Ba2Sr2SnS5 (Cm)

Ba2Sr2SnS5 was derived from Sr4PbS5 (I4/m) by replacing Pb by Sn, then replacing 50% of the Sr by Ba in an ordered pattern.

How was it computed?
VASP relaxed the cell in r2SCAN, with PBE PAW potentials (S, Sr_sv, Sn_d, Ba_sv_GW), a 520 eV cutoff, Gaussian smearing of 0.02 eV. That geometry also served for the hybrid HSE06 (VASP).

Computing times, on virtual CPUs of a shared AMD EPYC server
Method | k-points | One run
r2SCAN (VASP) | 5×5×5 | 6.1 min on 6 CPUs
SCAN (VASP) | 5×5×5 | 7.8 min on 2 CPUs
TASK (VASP) | 5×5×5 | 31 min on 2 CPUs
ωB97X (VASP) | 3×3×3 | 6.6 min on 16 CPUs
HSE06 (VASP) | 3×3×3 | 5.4 min on 16 CPUs
One run is the wall time to compute the 10-atom cell from scratch, at fixed geometry with those k-points, plus any analysis of its bands, orbitals and charges, which differs between methods.

A machine-learned potential finds that this structure, once disturbed, distorts and gains at least 11 meV per atom. The formation energy's elemental references include the S8 molecule. Optical values are for the mean permittivity over polarisations, from direct transitions, broadened by 0.1 eV or more, and lack excitons, local fields and phonons. They have a k-mesh of their own (8×8×8), which can leave them a few per cent off. For HSE06 they come from the transitions of r2SCAN, all moved by the difference between the direct gaps, which can jump by a few tenths of an eV where that gap changes its k-point or its bands. The onset of absorption is not the band gap. In tests on known crystals, it was typically 23% too low in PBEsol and 8% too low in r2SCAN, but 9% too high with the hybrid HSE06.

Where are the atoms?
data_Ba2Sr2SnS5
_symmetry_space_group_name_H-M 'Cm'
_symmetry_Int_Tables_number 8
_cell_length_a 13.799
_cell_length_b 6.175
_cell_length_c 9.781
_cell_angle_alpha 90
_cell_angle_beta 134.84
_cell_angle_gamma 90
loop_
_atom_site_label
_atom_site_fract_x
_atom_site_fract_y
_atom_site_fract_z
S1 0.4936 0 0.9869
S2 0.2824 0 0.1885
S3 0.6893 0 0.7913
S4 0.9143 0 0.6275
S5 0.1119 0 0.421
Ba1 0.6006 0 0.3984
Sr1 0.3997 0 0.6046
Ba2 0.8004 0 0.1963
Sr2 0.2035 0 0.8021
Sn1 0.0043 0 0.9835

What does the calculation predict?
Method | Band gap (eV) | Formation energy (eV/atom) | Volume per atom (Å³) | Onset of strong absorption (10 per μm), in eV
r2SCAN | 1.99 | −2.015 | 29.54 | 1.88
HSE06 | 2.32 | n/a | n/a | 2.21

In r2SCAN the valence edge is mainly S p and Sn s. Local-orbital vdW-DF2 in the program SIESTA disagrees on the volume per atom, giving 31.82 Å³.

What is known of its stability?
At 0 K, the machine-learned potential PET-OMat-S finds it unstable, with imaginary vibration at the zone centre (down to 132i cm⁻¹).